Relaxed structures: W2SSe3

In W2SSe3, one S atom in 4 was replaced by P or As. All runs used one cell of 24 atoms, in which the atoms and the lattice relaxed.

P substituting for S in W2SSe3 (P3m1), 1 in 4, relaxed in PBE+D3(BJ) (GPAW):
{"group": "P3m1", "cell": {"a": 6.512, "c": 12.436}, "sites": [["P", "1a", 0, 0, 0.8836], ["S", "3d", 0.0007, 0.5004, 0.8813], ["Se", "1a", 0, 0, 0.6229], ["Se", "1c", "2/3", "1/3", 0.1092], ["Se", "1c", "2/3", "1/3", 0.3807], ["Se", "3d", 0.1657, 0.3314, 0.1088], ["Se", "3d", 0.1669, 0.3338, 0.3812], ["Se", "3d", 0.501, 0.0019, 0.6229], ["W", "1a", 0, 0, 0.2454], ["W", "1c", "2/3", "1/3", 0.7604], ["W", "3d", 0.0005, 0.5002, 0.2446], ["W", "3d", 0.1662, 0.3325, 0.7604]]}

As substituting for S in W2SSe3 (P3m1), 1 in 4, relaxed in PBE+D3(BJ) (GPAW):
{"group": "P3m1", "cell": {"a": 6.522, "c": 12.493}, "sites": [["As", "1a", 0, 0, 0.8929], ["S", "3d", 0.0005, 0.5003, 0.879], ["Se", "1a", 0, 0, 0.6241], ["Se", "1c", "2/3", "1/3", 0.1103], ["Se", "1c", "2/3", "1/3", 0.3807], ["Se", "3d", 0.1661, 0.3322, 0.1103], ["Se", "3d", 0.1668, 0.3336, 0.3811], ["Se", "3d", 0.5011, 0.0022, 0.6215], ["W", "1a", 0, 0, 0.2458], ["W", "1c", "2/3", "1/3", 0.7588], ["W", "3d", 0.0002, 0.5001, 0.2453], ["W", "3d", 0.1679, 0.3358, 0.7585]]}
